Trigonal Nb13Mn8Al9 from first principles

The starting structure is that of Ti13Co8Al9 (R3m), with Co replaced by Mn, and Ti replaced by Nb.

Method
VASP relaxed the atoms and the lattice in PBE, with PBE PAW potentials (Al, Mn_pv, Nb_pv), a 520 eV cutoff, Gaussian smearing of 0.1 eV and 4×4×4 k-points along the computed cell's own vectors. The spins are collinear and spin–orbit coupling is left out, so no moment has an orbital part. An atom's moment is the part within a sphere round it, so the atoms' moments needn't add up to the cell's.

Computing times, on virtual CPUs of a shared server
Method | k-points | Work | Runs | Total CPU time
PBE (VASP) | 4×4×4 | 1 cell of 30 atoms, relaxed | 5 | 15 h
A total includes any relaxation, mostly from another method's geometry, and further runs for band edges, spin states, other properties or references, whose cells and meshes can differ.

The PBE formation energy is against the pure elements, each relaxed by the same method, and has no fitted corrections. In a test on known compounds, such values lay typically 0.05 eV per atom from measured enthalpies, and over 0.18 in one case of ten. It doesn't show whether the crystal is stable against other compounds.

Structure
The crystal is trigonal, R3m (No. 160, hexagonal axes), with a = 8.658 Å, c = 21.334 Å. These and the sites are of the conventional cell, and the computed one has 30 atoms.

Element | Site | Position | Spin moment in PBE (μB)
Al | 3a | 0, 0, 0.8349 | 0.00
Al | 9b | 0.4281, 0.2141, 0.0513 | 0.00
Al | 3a | 0, 0, 0.3832 | 0.00
Al | 9b | 0.1755, 0.3510, 0.2058 | 0.00
Al | 3a | 0, 0, 0.1744 | 0.00
Mn | 9b | 0.3354, 0.1677, 0.1634 | 0.00
Mn | 9b | 0.1673, 0.3346, 0.3331 | 0.00
Mn | 3a | 0, 0, 0.4999 | 0.00
Mn | 3a | 0, 0, 0.9975 | 0.00
Nb | 9b | 0.5319, 0.0639, 0.2611 | 0.00
Nb | 9b | 0.1266, 0.2533, 0.0752 | 0.00
Nb | 3a | 0, 0, 0.6192 | 0.00
Nb | 9b | 0.0131, 0.5065, 0.1253 | 0.00
Nb | 9b | 0.2435, 0.1217, 0.2818 | 0.00

Results
Net spin moment of the 30-atom cell: PBE gives 0.00 μB
Formation energy: PBE gives −0.225 eV/atom
Volume: PBE gives 15.39 Å³ per atom

In PBE the state given has no atom with a moment of 0.1 μB or more, and no gap or one of under 0.1 eV. Its spins started with sizes of 4 μB on Mn. The crystal was first relaxed from a start with parallel spins, and two other patterns of signs were then tried at that geometry. Both ended with much the same moments as the first. An order that wasn't tried may lie lower. The relaxation kept the symmetry of the atoms and their starting spins. Any distortions of under 0.02 Å were then averaged out.